Relaxed structures: Rh5Co

Hydrostatic pressure was applied to Rh5Co. The atoms and the lattice relaxed at each pressure.

Rh5Co (P4/mmm), spin-polarized, relaxed in r2SCAN (doubtful):
{"group": "P4/mmm", "cell": {"a": 2.685, "c": 11.119}, "sites": [["Co", "1a", 0, 0, 0], ["Rh", "1d", 0.5, 0.5, 0.5], ["Rh", "2g", 0, 0, 0.3299], ["Rh", "2h", 0.5, 0.5, 0.1568]]}

Rh5Co (P4/mmm), at 1.5 GPa, spin-polarized, relaxed in PBEsol:
{"group": "P4/mmm", "cell": {"a": 2.655, "c": 11.036}, "sites": [["Co", "1a", 0, 0, 0], ["Rh", "1d", 0.5, 0.5, 0.5], ["Rh", "2g", 0, 0, 0.3288], ["Rh", "2h", 0.5, 0.5, 0.1562]]}

Rh5Co (P4/mmm), at 1.5 GPa, spin-polarized, relaxed in r2SCAN (doubtful):
{"group": "P4/mmm", "cell": {"a": 2.68, "c": 11.095}, "sites": [["Co", "1a", 0, 0, 0], ["Rh", "1d", 0.5, 0.5, 0.5], ["Rh", "2g", 0, 0, 0.3298], ["Rh", "2h", 0.5, 0.5, 0.1567]]}

Rh5Co (P4/mmm), at 3 GPa, spin-polarized, relaxed in PBEsol:
{"group": "P4/mmm", "cell": {"a": 2.65, "c": 11.017}, "sites": [["Co", "1a", 0, 0, 0], ["Rh", "1d", 0.5, 0.5, 0.5], ["Rh", "2g", 0, 0, 0.3287], ["Rh", "2h", 0.5, 0.5, 0.1561]]}

Rh5Co (P4/mmm), at 3 GPa, spin-polarized, relaxed in r2SCAN (doubtful):
{"group": "P4/mmm", "cell": {"a": 2.675, "c": 11.072}, "sites": [["Co", "1a", 0, 0, 0], ["Rh", "1d", 0.5, 0.5, 0.5], ["Rh", "2g", 0, 0, 0.3297], ["Rh", "2h", 0.5, 0.5, 0.1565]]}

Rh5Co (P4/mmm), at 6 GPa, spin-polarized, relaxed in PBEsol:
{"group": "P4/mmm", "cell": {"a": 2.641, "c": 10.979}, "sites": [["Co", "1a", 0, 0, 0], ["Rh", "1d", 0.5, 0.5, 0.5], ["Rh", "2g", 0, 0, 0.3286], ["Rh", "2h", 0.5, 0.5, 0.1559]]}

Rh5Co (P4/mmm), at 6 GPa, spin-polarized, relaxed in r2SCAN (doubtful):
{"group": "P4/mmm", "cell": {"a": 2.666, "c": 11.028}, "sites": [["Co", "1a", 0, 0, 0], ["Rh", "1d", 0.5, 0.5, 0.5], ["Rh", "2g", 0, 0, 0.3296], ["Rh", "2h", 0.5, 0.5, 0.1563]]}
